Relaxed structures: Cu

The outermost plane of Cu on both faces of a (110) film of Cu was replaced by Ag or Sb. The film has 9 atoms in its cell. They relaxed, at the in-plane lattice that an earlier step gave it.

A (110) film of Cu, about 11 Å thick, relaxed in PBEsol:
9
Lattice="2.5189 0 0 0 3.5623 0 0 0 23.0757" pbc="T T F"
Cu 1.259 1.781 6.596
Cu 0 0 7.734
Cu 1.259 1.781 9.039
Cu 0 0 10.283
Cu 1.259 1.781 11.538
Cu 0 0 12.793
Cu 1.259 1.781 14.037
Cu 0 0 15.342
Cu 1.259 1.781 16.479

A (110) film of Cu, about 11 Å thick, with Ag for the outermost Cu, relaxed in PBEsol:
9
Lattice="2.5189 0 0 0 3.5623 0 0 0 22.8831" pbc="T T F"
Ag 1.259 1.781 6.204
Cu 0 0 7.692
Cu 1.259 1.781 8.937
Cu 0 0 10.19
Cu 1.259 1.781 11.442
Cu 0 0 12.693
Cu 1.259 1.781 13.946
Cu 0 0 15.191
Ag 1.259 1.781 16.679

A (110) film of Cu, about 11 Å thick, with Sb for the outermost Cu, relaxed in PBEsol:
9
Lattice="2.5189 0 0 0 3.5623 0 0 0 22.8831" pbc="T T F"
Sb 1.259 1.781 5.974
Cu 0 0 7.666
Cu 1.259 1.781 8.925
Cu 0 0 10.186
Cu 1.259 1.781 11.442
Cu 0 0 12.697
Cu 1.259 1.781 13.958
Cu 0 0 15.217
Sb 1.259 1.781 16.909
